Crystal record: BaRhAg2 (R-3m)

This crystal was derived from BaRhCu2 (R-3m) by replacing Cu by Ag.

Method
The geometry is from r2SCAN (500 eV cutoff) under symmetry constraints. Values from the hybrid HSE06 follow a separate relaxation.

Computing times, on virtual CPUs of a shared Intel Xeon server
Method | k-points | One run
r2SCAN | 12×12×12 | 2.7 min on 1 CPU
r2SCAN+SOC | 12×12×12 | 2.7 min on 2 CPUs
HSE06 | 10×10×10 | 79 s on 12 CPUs
HSE03+SOC | 10×10×10 | 8.1 min on 16 CPUs
One run is the wall time to compute the 4-atom cell from scratch, at fixed geometry with those k-points, plus any analysis of its bands, orbitals and charges, which differs between methods.

The plasma energy is the unscreened one, from the bands' slopes on the Fermi surface, which was sampled on a fine grid of its own, and not on the k-mesh. It is not the plasmon's energy, which is shifted by transitions between bands. Among metals that have been measured, Drude fits to optical data mostly come within 10% of such values for simple and noble metals. They are up to about 40% lower for transition metals and their compounds, and lower still for strongly correlated ones. The mean over directions is a root mean square, and can be far from the value in any one direction: here the values in the basal plane and along c differ by a factor of up to 1.8. The product ρλ of resistivity and mean free path follows from the Fermi surface alone, which was sampled on a fine grid of its own, and not on the k-mesh. It assumes one mean free path λ for all electrons, and gives neither ρ nor λ by itself. The smaller it is, the less resistivity a thin film's or wire's surfaces add. As a guide to real films it is rough: among metals that have been measured, fits to resistivity against thickness match it for some, and are larger for most, at times tenfold. The mean over directions is a harmonic one, and can be far from the value in any one direction: here the values in the basal plane and along c differ by a factor of up to 3.9. HSE06 tends to make a metal's bands too wide and its moments too large, so a GGA is often nearer to measurement.

Structure
The crystal is trigonal (R-3m). Its primitive cell in fractional coordinates:
a, b, c = 4.626, 4.626, 6.085 Å; α, β, γ = 112.34°, 90°, 120°
Ag 0.8044 0.6089 0.4133
Ag 0.1956 0.3911 0.5867
Rh 0.5 0 0.5
Ba 0 0 0

Properties
Property | Method and value
Formation energy (eV/atom) | r2SCAN gives −0.054, HSE06 gives −0.053
Volume per atom (Å³) | r2SCAN gives 25.33, HSE06 gives 25.59
Drude plasma energy (mean over directions), in eV | r2SCAN gives 3.96
Resistivity times mean free path, ρλ (mean over directions), in 10⁻¹⁶ Ω m² | r2SCAN gives 18.2

It has no band gap in r2SCAN. It has none in HSE06 or HSE03+SOC either.

Stability
At 0 K, PBEsol in a DFT program finds an imaginary vibration in a supercell of 256 atoms, which may only come from too few k-points.